Relaxed structures: CeO2

Films of CeO2 with (111) faces were cut to different thicknesses. Each has the bulk's composition, and bare surfaces. The in-plane lattice was held at the bulk's, and all atoms relaxed.

CeO2 (Fm-3m), relaxed in r2SCAN+SOC:
{"group": "Fm-3m", "cell": {"a": 5.436}, "sites": [["Ce", "4a", 0, 0, 0], ["O", "8c", 0.25, 0.25, 0.25]]}

The (111) surface of CeO2 (Fm-3m), 6.2 Å film, relaxed in HSE06:
6
Lattice="3.8146 0 0 -1.9073 3.3035 0 0 0 17.6747" pbc="T T F"
O 0 0 6.558
Ce 0 2.202 7.31
O 1.907 1.101 8.109
O 0 2.202 9.565
Ce 1.907 1.101 10.365
O 0 0 11.117

The (111) surface of CeO2 (Fm-3m), 6.2 Å film, relaxed in r2SCAN:
6
Lattice="3.8449 0 0 -1.9224 3.3298 0 0 0 17.6747" pbc="T T F"
O 0 0 6.537
Ce 0 2.22 7.293
O 1.922 1.11 8.097
O 0 2.22 9.577
Ce 1.922 1.11 10.382
O 0 0 11.138

The (111) surface of CeO2 (Fm-3m), 6.2 Å film, relaxed in r2SCAN+SOC:
6
Lattice="3.8442 0 0 -1.9221 3.3292 0 0 0 17.6747" pbc="T T F"
O 0 0 6.537
Ce 0 2.219 7.293
O 1.922 1.11 8.098
O 0 2.219 9.577
Ce 1.922 1.11 10.381
O 0 0 11.138

The (111) surface of CeO2 (Fm-3m), 9.3 Å film, relaxed in r2SCAN+SOC:
9
Lattice="3.8442 0 0 -1.9221 3.3292 0 0 0 20.7911" pbc="T T F"
O 0 0 6.523
Ce 0 2.219 7.282
O 1.922 1.11 8.072
O 0 2.219 9.598
Ce 1.922 1.11 10.396
O 0 0 11.194
O 1.922 1.11 12.719
Ce 0 0 13.509
O 0 2.219 14.268

The (111) surface of CeO2 (Fm-3m), 12.5 Å film, relaxed in HSE06:
12
Lattice="3.8146 0 0 -1.9073 3.3035 0 0 0 23.9076" pbc="T T F"
O 0 0 6.556
Ce 0 2.202 7.311
O 1.907 1.101 8.097
O 0 2.202 9.601
Ce 1.907 1.101 10.394
O 0 0 11.171
O 1.907 1.101 12.737
Ce 0 0 13.514
O 0 2.202 14.306
O 0 0 15.81
Ce 0 2.202 16.596
O 1.907 1.101 17.352

The (111) surface of CeO2 (Fm-3m), 12.5 Å film, relaxed in r2SCAN:
12
Lattice="3.8449 0 0 -1.9224 3.3298 0 0 0 23.9076" pbc="T T F"
O 0 0 6.511
Ce 0 2.22 7.27
O 1.922 1.11 8.061
O 0 2.22 9.584
Ce 1.922 1.11 10.383
O 0 0 11.166
O 1.922 1.11 12.742
Ce 0 0 13.525
O 0 2.22 14.324
O 0 0 15.847
Ce 0 2.22 16.637
O 1.922 1.11 17.396

The (111) surface of CeO2 (Fm-3m), 12.5 Å film, relaxed in r2SCAN+SOC:
12
Lattice="3.8442 0 0 -1.9221 3.3292 0 0 0 23.9076" pbc="T T F"
O 0 0 6.512
Ce 0 2.219 7.271
O 1.922 1.11 8.062
O 0 2.219 9.584
Ce 1.922 1.11 10.383
O 0 0 11.166
O 1.922 1.11 12.742
Ce 0 0 13.525
O 0 2.219 14.323
O 0 0 15.846
Ce 0 2.219 16.637
O 1.922 1.11 17.395

The (111) surface of CeO2 (Fm-3m), 15.6 Å film, relaxed in HSE06:
15
Lattice="3.8146 0 0 -1.9073 3.3035 0 0 0 27.024" pbc="T T F"
O 0 0 6.557
Ce 0 2.202 7.312
O 1.907 1.101 8.098
O 0 2.202 9.603
Ce 1.907 1.101 10.396
O 0 0 11.173
O 1.907 1.101 12.735
Ce 0 0 13.512
O 0 2.202 14.29
O 0 0 15.851
Ce 0 2.202 16.629
O 1.907 1.101 17.421
O 0 2.202 18.926
Ce 1.907 1.101 19.712
O 0 0 20.467

The (111) surface of CeO2 (Fm-3m), 15.6 Å film, relaxed in PBEsol:
15
Lattice="3.817 0 0 -1.9085 3.3056 0 0 0 27.024" pbc="T T F"
O 0 0 6.55
Ce 0 2.204 7.303
O 1.908 1.102 8.086
O 0 2.204 9.602
Ce 1.908 1.102 10.394
O 0 0 11.173
O 1.908 1.102 12.734
Ce 0 0 13.512
O 0 2.204 14.29
O 0 0 15.851
Ce 0 2.204 16.63
O 1.908 1.102 17.422
O 0 2.204 18.938
Ce 1.908 1.102 19.721
O 0 0 20.474

The (111) surface of CeO2 (Fm-3m), 15.6 Å film, relaxed in r2SCAN:
15
Lattice="3.8449 0 0 -1.9224 3.3298 0 0 0 27.024" pbc="T T F"
O 0 0 6.5
Ce 0 2.22 7.259
O 1.922 1.11 8.049
O 0 2.22 9.573
Ce 1.922 1.11 10.371
O 0 0 11.155
O 1.922 1.11 12.728
Ce 0 0 13.512
O 0 2.22 14.296
O 0 0 15.869
Ce 0 2.22 16.653
O 1.922 1.11 17.451
O 0 2.22 18.975
Ce 1.922 1.11 19.765
O 0 0 20.524

The (111) surface of CeO2 (Fm-3m), 15.6 Å film, relaxed in r2SCAN+SOC:
15
Lattice="3.8442 0 0 -1.9221 3.3292 0 0 0 27.024" pbc="T T F"
O 0 0 6.502
Ce 0 2.219 7.26
O 1.922 1.11 8.051
O 0 2.219 9.574
Ce 1.922 1.11 10.372
O 0 0 11.156
O 1.922 1.11 12.728
Ce 0 0 13.512
O 0 2.219 14.296
O 0 0 15.868
Ce 0 2.219 16.652
O 1.922 1.11 17.45
O 0 2.219 18.973
Ce 1.922 1.11 19.764
O 0 0 20.522
